Relaxed structures: Hf3TiBi2As2

The Ti and Hf atoms of Hf3TiBi2As2 were arranged in different patterns on the sites that they share. All patterns used one cell of 16 atoms with 8 of these sites, and the atoms and the lattice relaxed.

Hf3TiBi2As2 (P-6m2), relaxed in PBEsol:
{"group": "P-6m2", "cell": {"a": 3.859, "c": 26.341}, "sites": [["As", "2h", "1/3", "2/3", 0.1164], ["As", "2h", "1/3", "2/3", 0.3724], ["Bi", "1e", "2/3", "1/3", 0], ["Bi", "1f", "2/3", "1/3", 0.5], ["Bi", "2g", 0, 0, 0.2448], ["Hf", "2g", 0, 0, 0.4251], ["Hf", "2i", "2/3", "1/3", 0.17], ["Hf", "2i", "2/3", "1/3", 0.3196], ["Ti", "2g", 0, 0, 0.0703]]}

Hf3TiBi2As2 (P-3m1), P-3m1 order with 50% unlike pairs, relaxed in PBEsol:
{"group": "P-3m1", "cell": {"a": 3.857, "c": 26.362}, "sites": [["As", "1a", 0, 0, 0], ["As", "1b", 0, 0, 0.5], ["As", "2c", 0, 0, 0.2442], ["Bi", "2d", "1/3", "2/3", 0.1286], ["Bi", "2d", "1/3", "2/3", 0.6276], ["Hf", "2d", "1/3", "2/3", 0.2976], ["Hf", "2d", "1/3", "2/3", 0.4472], ["Hf", "2d", "1/3", "2/3", 0.9469], ["Ti", "2d", "1/3", "2/3", 0.8017]]}

Hf3TiBi2As2 (P-3m1), P-3m1 order with 0% unlike pairs, relaxed in r2SCAN:
{"group": "P-3m1", "cell": {"a": 3.903, "c": 26.435}, "sites": [["As", "1a", 0, 0, 0], ["As", "1b", 0, 0, 0.5], ["As", "2c", 0, 0, 0.2452], ["Bi", "2d", "1/3", "2/3", 0.3727], ["Bi", "2d", "1/3", "2/3", 0.8829], ["Hf", "2d", "1/3", "2/3", 0.1923], ["Hf", "2d", "1/3", "2/3", 0.5526], ["Hf", "2d", "1/3", "2/3", 0.7018], ["Ti", "2d", "1/3", "2/3", 0.0473]]}

Hf3TiBi2As2 (P-3m1), P-3m1 order with 0% unlike pairs, relaxed in PBEsol:
{"group": "P-3m1", "cell": {"a": 3.858, "c": 26.361}, "sites": [["As", "1a", 0, 0, 0], ["As", "1b", 0, 0, 0.5], ["As", "2c", 0, 0, 0.2448], ["Bi", "2d", "1/3", "2/3", 0.3725], ["Bi", "2d", "1/3", "2/3", 0.8836], ["Hf", "2d", "1/3", "2/3", 0.1919], ["Hf", "2d", "1/3", "2/3", 0.5527], ["Hf", "2d", "1/3", "2/3", 0.7023], ["Ti", "2d", "1/3", "2/3", 0.0469]]}
